Crystal record: CaMg3O8 (R-3)

The starting structure is that of MgO2 (Pa-3), with 1/4 of the Mg replaced by Ca in one ordered arrangement.

Quantum ESPRESSO relaxed the cell in LDA, with GBRV 1.5 ultrasoft LDA pseudopotentials, cutoffs of 40 Ry for the orbitals and 320 Ry for the density, and Gaussian smearing of 0.02 eV. That geometry also served for the hybrid HSE06@PBE (GPAW) and r2SCAN (VASP). A copy was also relaxed with the machine-learned potential SevenNet-l3i5.

Computing times, on virtual CPUs of a shared server
Method | k-points | One run
LDA (Quantum ESPRESSO) | 6×6×6 | 2.6 min on 1 CPU
r2SCAN (VASP) | 6×6×6 | not given
HSE06@PBE (GPAW) | 3×3×3 | not given
SevenNet-l3i5 | n/a | under 1 s on 1 CPU
One run is the wall time to compute the 12-atom cell from scratch, at fixed geometry with those k-points, plus any analysis of its bands, orbitals and charges, which differs between methods.

The HSE06@PBE k-mesh misses a band edge, which was reached by a step of 0.32 eV along the LDA bands. In LDA, the conduction edge lies off the points of symmetry and was only roughly located, which at times puts the electron mass 10% or more off.

data_CaMg3O8
_symmetry_space_group_name_H-M 'R-3'
_symmetry_Int_Tables_number 148
_cell_length_a 6.914
_cell_length_b 6.914
_cell_length_c 8.533
_cell_angle_alpha 90
_cell_angle_beta 90
_cell_angle_gamma 120
loop_
_atom_site_label
_atom_site_fract_x
_atom_site_fract_y
_atom_site_fract_z
O1 0.0374 0.6182 0.0159
O2 0 0 0.0874
Mg1 0 0.5 0.5
Ca1 0 0 0.5

Mg has 6 O at 2.03 to 2.11 Å.

Property | Method and value
Band gap (eV) | LDA gives 3.23, HSE06@PBE gives 5.66, r2SCAN gives 3.94
Formation energy (eV/atom) | LDA gives −2.115, SevenNet-l3i5 gives −1.756
Volume per atom (Å³) | LDA gives 9.81, SevenNet-l3i5 gives 10.58
Bulk modulus (GPa) | SevenNet-l3i5 gives 104
Harmonic-mean electron mass (m_e) | LDA gives 1.576
Harmonic-mean hole mass (m_e) | LDA gives 1.57

In LDA the gap is indirect; the valence edge is mainly O p; the conduction edge is mainly O p.

At 0 K, SevenNet-l3i5 finds no imaginary vibration at the zone centre.